Relaxed structures: Ta3B2

In Ta3B2, one Ta atom in 18 (12-fold site) was replaced by Ti, V or W. All runs used one cell of 30 atoms, in which the atoms and the lattice relaxed.

Ta3B2 (P4/mbm), relaxed in r2SCAN+D3(BJ):
{"group": "P4/mbm", "cell": {"a": 6.159, "c": 3.274}, "sites": [["B", "4g", 0.1084, 0.3916, 0], ["Ta", "2a", 0, 0, 0], ["Ta", "4h", 0.1771, 0.6771, 0.5]]}

Ti substituting for Ta (12-fold site) in Ta3B2 (P4/mbm), 1 in 18, relaxed in r2SCAN:
{"group": "P4/m", "cell": {"a": 6.169, "c": 9.853}, "sites": [["B", "4j", 0.1071, 0.3908, 0], ["B", "8l", 0.1082, 0.3923, 0.3328], ["Ta", "1c", 0.5, 0.5, 0], ["Ta", "2g", 0, 0, 0.3327], ["Ta", "2h", 0.5, 0.5, 0.3328], ["Ta", "4k", 0.177, 0.6771, 0.5], ["Ta", "8l", 0.1768, 0.6779, 0.1661], ["Ti", "1a", 0, 0, 0]]}

Ti substituting for Ta (12-fold site) in Ta3B2 (P4/mbm), 1 in 18, relaxed in PBEsol:
{"group": "P4/m", "cell": {"a": 6.142, "c": 9.796}, "sites": [["B", "4j", 0.1073, 0.3908, 0], ["B", "8l", 0.1083, 0.3922, 0.3327], ["Ta", "1c", 0.5, 0.5, 0], ["Ta", "2g", 0, 0, 0.3327], ["Ta", "2h", 0.5, 0.5, 0.3328], ["Ta", "4k", 0.1772, 0.6773, 0.5], ["Ta", "8l", 0.177, 0.6783, 0.166], ["Ti", "1a", 0, 0, 0]]}

Ti substituting for Ta (12-fold site) in Ta3B2 (P4/mbm), 1 in 18, relaxed in r2SCAN+D3(BJ):
{"group": "P4/m", "cell": {"a": 6.145, "c": 9.811}, "sites": [["B", "4j", 0.1071, 0.3907, 0], ["B", "8l", 0.1082, 0.3923, 0.3327], ["Ta", "1c", 0.5, 0.5, 0], ["Ta", "2g", 0, 0, 0.3327], ["Ta", "2h", 0.5, 0.5, 0.3328], ["Ta", "4k", 0.1771, 0.6772, 0.5], ["Ta", "8l", 0.1769, 0.6781, 0.166], ["Ti", "1a", 0, 0, 0]]}

V substituting for Ta (12-fold site) in Ta3B2 (P4/mbm), 1 in 18, relaxed in r2SCAN:
{"group": "P4/m", "cell": {"a": 6.153, "c": 9.838}, "sites": [["B", "4j", 0.1076, 0.3894, 0], ["B", "8l", 0.1087, 0.3922, 0.3323], ["Ta", "1c", 0.5, 0.5, 0], ["Ta", "2g", 0, 0, 0.3331], ["Ta", "2h", 0.5, 0.5, 0.3321], ["Ta", "4k", 0.1772, 0.677, 0.5], ["Ta", "8l", 0.1757, 0.6802, 0.1649], ["V", "1a", 0, 0, 0]]}

V substituting for Ta (12-fold site) in Ta3B2 (P4/mbm), 1 in 18, relaxed in PBEsol:
{"group": "P4/m", "cell": {"a": 6.126, "c": 9.782}, "sites": [["B", "4j", 0.1077, 0.3889, 0], ["B", "8l", 0.1088, 0.3921, 0.3323], ["Ta", "1c", 0.5, 0.5, 0], ["Ta", "2g", 0, 0, 0.3329], ["Ta", "2h", 0.5, 0.5, 0.3321], ["Ta", "4k", 0.1775, 0.6773, 0.5], ["Ta", "8l", 0.1759, 0.6804, 0.1649], ["V", "1a", 0, 0, 0]]}

V substituting for Ta (12-fold site) in Ta3B2 (P4/mbm), 1 in 18, relaxed in r2SCAN+D3(BJ):
{"group": "P4/m", "cell": {"a": 6.13, "c": 9.796}, "sites": [["B", "4j", 0.1076, 0.3893, 0], ["B", "8l", 0.1087, 0.3922, 0.3323], ["Ta", "1c", 0.5, 0.5, 0], ["Ta", "2g", 0, 0, 0.333], ["Ta", "2h", 0.5, 0.5, 0.3321], ["Ta", "4k", 0.1773, 0.6771, 0.5], ["Ta", "8l", 0.1757, 0.6803, 0.1649], ["V", "1a", 0, 0, 0]]}

W substituting for Ta (12-fold site) in Ta3B2 (P4/mbm), 1 in 18, relaxed in r2SCAN:
{"group": "P4/m", "cell": {"a": 6.17, "c": 9.848}, "sites": [["B", "4j", 0.109, 0.3901, 0], ["B", "8l", 0.109, 0.3912, 0.333], ["Ta", "1c", 0.5, 0.5, 0], ["Ta", "2g", 0, 0, 0.3335], ["Ta", "2h", 0.5, 0.5, 0.3329], ["Ta", "4k", 0.177, 0.677, 0.5], ["Ta", "8l", 0.1762, 0.6782, 0.166], ["W", "1a", 0, 0, 0]]}

W substituting for Ta (12-fold site) in Ta3B2 (P4/mbm), 1 in 18, relaxed in PBEsol:
{"group": "P4/m", "cell": {"a": 6.143, "c": 9.794}, "sites": [["B", "4j", 0.1089, 0.3898, 0], ["B", "8l", 0.109, 0.3912, 0.3331], ["Ta", "1c", 0.5, 0.5, 0], ["Ta", "2g", 0, 0, 0.3334], ["Ta", "2h", 0.5, 0.5, 0.3329], ["Ta", "4k", 0.1774, 0.6773, 0.5], ["Ta", "8l", 0.1765, 0.6784, 0.166], ["W", "1a", 0, 0, 0]]}

W substituting for Ta (12-fold site) in Ta3B2 (P4/mbm), 1 in 18, relaxed in r2SCAN+D3(BJ):
{"group": "P4/m", "cell": {"a": 6.146, "c": 9.808}, "sites": [["B", "4j", 0.1089, 0.3901, 0], ["B", "8l", 0.109, 0.3913, 0.333], ["Ta", "1c", 0.5, 0.5, 0], ["Ta", "2g", 0, 0, 0.3334], ["Ta", "2h", 0.5, 0.5, 0.3329], ["Ta", "4k", 0.1772, 0.677, 0.5], ["Ta", "8l", 0.1763, 0.6783, 0.166], ["W", "1a", 0, 0, 0]]}
